Relaxed structures: ZrO2

Films of ZrO2 with (001) faces were cut to different thicknesses. Each has the bulk's composition, and bare surfaces. The in-plane lattice was held at the bulk's, and all atoms relaxed.

The (001) surface of ZrO2 (P21/c), 5.2 Å film, relaxed in PBEsol (GPAW):
12
Lattice="5.1156 0 0 0 5.2005 0 0 0 18.0139" pbc="T T F"
O 0.536 1.67 6.782
O 3.094 4.271 6.782
Zr 1.772 0.405 7.627
Zr 4.329 3.005 7.627
O 3.243 1.511 8.422
O 0.685 4.111 8.422
O 1.074 1.089 9.591
O 3.632 3.689 9.591
Zr 2.545 2.196 10.387
Zr 5.103 4.796 10.387
O 3.78 0.93 11.232
O 1.223 3.53 11.232

The (001) surface of ZrO2 (P21/c), 7.8 Å film, relaxed in PBEsol (GPAW):
18
Lattice="5.1156 0 0 0 5.2005 0 0 0 20.6256" pbc="T T F"
O 0.524 1.575 6.726
O 3.082 4.176 6.726
Zr 1.752 0.316 7.588
Zr 4.31 2.916 7.588
O 3.218 1.429 8.416
O 0.66 4.029 8.416
O 0.94 1.125 9.461
O 3.498 3.725 9.461
Zr 2.378 2.228 10.313
Zr 4.936 4.829 10.313
O 3.816 1.124 11.164
O 1.259 3.725 11.164
O 1.539 1.429 12.21
O 4.097 4.029 12.21
Zr 3.005 0.316 13.038
Zr 0.447 2.916 13.038
O 4.232 1.575 13.9
O 1.675 4.176 13.9

The (001) surface of ZrO2 (P21/c), 10.4 Å film, relaxed in PBEsol (GPAW):
24
Lattice="5.1156 0 0 0 5.2005 0 0 0 23.2373" pbc="T T F"
O 3.207 4.106 6.65
O 0.85 1.558 6.907
Zr 4.438 2.852 7.548
Zr 2.034 0.209 7.739
O 0.603 4.117 8.314
O 3.594 1.311 8.645
O 3.341 3.831 9.247
O 1.255 1.01 9.627
Zr 4.806 4.964 10.14
Zr 2.508 2.349 10.446
O 0.954 3.625 10.952
O 4.046 1.273 11.373
O 3.708 3.928 11.865
O 1.684 1.576 12.285
Zr 0.131 2.852 12.791
Zr 2.949 0.237 13.097
O 1.383 4.19 13.61
O 4.413 1.369 13.991
O 4.16 3.889 14.593
O 2.035 1.084 14.923
Zr 0.604 4.992 15.499
Zr 3.316 2.349 15.689
O 1.789 3.642 16.33
O 4.547 1.094 16.587
